Crystal record: Sc4AlInN6 (C2/m)

Sc4AlInN6 was modelled from Sc2InN3 (Immm; itself made from ScN by substitution) by replacing 50% of the In by Al in an ordered pattern.

VASP relaxed the cell in PBEsol, with PBE PAW potentials (N, Al, Sc_sv, In_d), a 520 eV cutoff, Gaussian smearing of 0.02 eV. That geometry also served for all-electron PBE (FLEUR). A copy was also relaxed with the machine-learned potential MACE-MPA-0.

Computing times, on virtual CPUs of a shared server
Method | k-points | One run
PBEsol (VASP) | 6×6×5 | not given
PBE (FLEUR) | 6×6×5 | 9.2 min on 2 CPUs
MACE-MPA-0 | n/a | under 1 s on 1 CPU
One run is the wall time to compute the 12-atom cell from scratch, at fixed geometry with those k-points, plus any analysis of its bands, orbitals and charges, which differs between methods.

The crystal is monoclinic (C2/m). Its primitive cell in extended XYZ format, in Å:
12
Lattice="-1.5772 -2.2329 -4.6841 1.5772 2.2329 -4.6841 3.1473 -4.4608 0" pbc="T T T"
N 1.51 -4.476 -3.126
N 1.637 0.015 -3.126
N 1.51 -4.476 -6.242
N 1.637 0.015 -6.242
N 3.154 -2.065 -4.684
N -0.007 -2.395 -4.684
Sc 1.574 -2.23 -3.123
Sc 0 0 -7.814
Sc 0 0 -1.555
Sc 1.574 -2.23 -6.245
Al 1.574 -2.23 0
In 0 0 -4.684

At 0 K, MACE-MPA-0 finds no imaginary vibration in a supercell of 48 atoms. Its PBEsol energy of mixing from Sc2InN3 and Sc2AlN3 in the Immm structure is +8 meV/atom.

Property | PBEsol | MACE-MPA-0 | PBE
Band gap (eV) | 0.87 | n/a | 0.96
Formation energy (eV/atom) | −1.523 | −1.412 | n/a
Volume per atom (Å³) | 10.98 | 11.16 | n/a
Bulk modulus (GPa) | n/a | 200 | n/a

In PBEsol the gap is indirect; the valence edge is mainly N p; the conduction edge is mainly Sc d.